Relaxed structures: Ag3Cu5O4

Biaxial strain was applied to Ag3Cu5O4 in the (001) plane. Positive strain is tensile. Indices refer to the conventional cell of the ordered crystal (Cm). The atoms and the rest of the lattice relaxed, so that the only stress is the imposed one.

Ag3Cu5O4 (Cm), -1.5% biaxial strain in the (001) plane, relaxed in PBEsol (VASP):
{"group": "Cm", "cell": {"a": 6.185, "b": 5.886, "c": 9.412, "beta": 100.98}, "sites": [["Ag", "2a", 0.23, 0, 0.3944], ["Ag", "4b", 0.0203, 0.2514, 0.1141], ["Cu", "2a", 0.2194, 0.5, 0.3921], ["Cu", "2a", 0.2754, 0, 0.8604], ["Cu", "2a", 0.2787, 0.5, 0.8538], ["Cu", "4b", 0.4807, 0.2517, 0.6368], ["O", "2a", 0.0546, 0, 0.9641], ["O", "2a", 0.4669, 0, 0.2603], ["O", "2a", 0.4787, 0.5, 0.5201], ["O", "2a", 0.4944, 0, 0.753]]}

Ag3Cu5O4 (Cm), +1.5% biaxial strain in the (001) plane, relaxed in PBEsol (VASP):
{"group": "Cm", "cell": {"a": 6.377, "b": 6.065, "c": 8.937, "beta": 100.24}, "sites": [["Ag", "2a", 0.2301, 0, 0.3939], ["Ag", "4b", 0.0185, 0.2512, 0.1133], ["Cu", "2a", 0.2237, 0.5, 0.3945], ["Cu", "2a", 0.2733, 0, 0.8598], ["Cu", "2a", 0.2742, 0.5, 0.8533], ["Cu", "4b", 0.4827, 0.2504, 0.6368], ["O", "2a", 0.0467, 0, 0.9596], ["O", "2a", 0.4737, 0, 0.2635], ["O", "2a", 0.4798, 0.5, 0.5213], ["O", "2a", 0.4962, 0, 0.7539]]}

Ag3Cu5O4 (Cm), +3% biaxial strain in the (001) plane, relaxed in PBEsol (VASP):
{"group": "Cm", "cell": {"a": 6.472, "b": 6.154, "c": 8.698, "beta": 99.8}, "sites": [["Ag", "2a", 0.2297, 0, 0.3941], ["Ag", "4b", 0.0177, 0.2509, 0.1129], ["Cu", "2a", 0.2245, 0.5, 0.3956], ["Cu", "2a", 0.2732, 0.5, 0.8528], ["Cu", "2a", 0.2733, 0, 0.8594], ["Cu", "4b", 0.4836, 0.2499, 0.6369], ["O", "2a", 0.0438, 0, 0.957], ["O", "2a", 0.4761, 0, 0.265], ["O", "2a", 0.4787, 0.5, 0.5219], ["O", "2a", 0.4982, 0, 0.7544]]}

Ag3Cu5O4 (Cm), +3% biaxial strain in the (001) plane, other dimensions held, relaxed in PBEsol (VASP):
{"group": "Cm", "cell": {"a": 6.471, "b": 6.154, "c": 9.181, "beta": 100.93}, "sites": [["Ag", "2a", 0.2401, 0, 0.3949], ["Ag", "4b", 0.0201, 0.2511, 0.1123], ["Cu", "2a", 0.2347, 0.5, 0.3943], ["Cu", "2a", 0.2638, 0, 0.8586], ["Cu", "2a", 0.2647, 0.5, 0.8527], ["Cu", "4b", 0.4798, 0.2508, 0.6379], ["O", "2a", 0.0381, 0, 0.9581], ["O", "2a", 0.4858, 0, 0.7528], ["O", "2a", 0.4865, 0.5, 0.5251], ["O", "2a", 0.4866, 0, 0.263]]}
